Relaxed structures: Ba2GaAl

In Ba2GaAl, every Ga atom was replaced by In, Sn or Pb. Each began in the structure of Ba2GaAl, and the atoms and the lattice relaxed within its symmetry.

Ba2GaAl (R3m), relaxed in r2SCAN (VASP):
{"group": "R3m", "cell": {"a": 4.492, "c": 27.796}, "sites": [["Al", "3a", 0, 0, 0.2451], ["Ba", "3a", 0, 0, 0.8248], ["Ba", "3a", 0, 0, 0.9988], ["Ga", "3a", 0, 0, 0.5784]]}

Ba2InAl (R3m), relaxed in PBEsol (VASP):
{"group": "R3m", "cell": {"a": 4.661, "c": 27.149}, "sites": [["Al", "3a", 0, 0, 0.7564], ["Ba", "3a", 0, 0, 0.1771], ["Ba", "3a", 0, 0, 0.9993], ["In", "3a", 0, 0, 0.4202]]}

Ba2SnAl (R3m), relaxed in PBEsol (VASP):
{"group": "R3m", "cell": {"a": 4.576, "c": 27.417}, "sites": [["Al", "3a", 0, 0, 0.7694], ["Ba", "3a", 0, 0, 0.1781], ["Ba", "3a", 0, 0, 0.9961], ["Sn", "3a", 0, 0, 0.4094]]}

Ba2PbAl (R3m), relaxed in PBEsol (VASP):
{"group": "R3m", "cell": {"a": 4.668, "c": 27.256}, "sites": [["Al", "3a", 0, 0, 0.2281], ["Ba", "3a", 0, 0, 0.0044], ["Ba", "3a", 0, 0, 0.8214], ["Pb", "3a", 0, 0, 0.5931]]}

Ba2SnAl (R3m), held on the lattice of Ba2GaAl, relaxed in r2SCAN (VASP):
{"group": "R3m", "cell": {"a": 4.494, "c": 27.815}, "sites": [["Al", "3a", 0, 0, 0.2309], ["Ba", "3a", 0, 0, 0.0051], ["Ba", "3a", 0, 0, 0.8205], ["Sn", "3a", 0, 0, 0.5905]]}

Ba2SnAl (R3m), held on the lattice of Ba2GaAl, relaxed in PBEsol (VASP):
{"group": "R3m", "cell": {"a": 4.434, "c": 27.036}, "sites": [["Al", "3a", 0, 0, 0.7695], ["Ba", "3a", 0, 0, 0.1806], ["Ba", "3a", 0, 0, 0.9936], ["Sn", "3a", 0, 0, 0.4093]]}
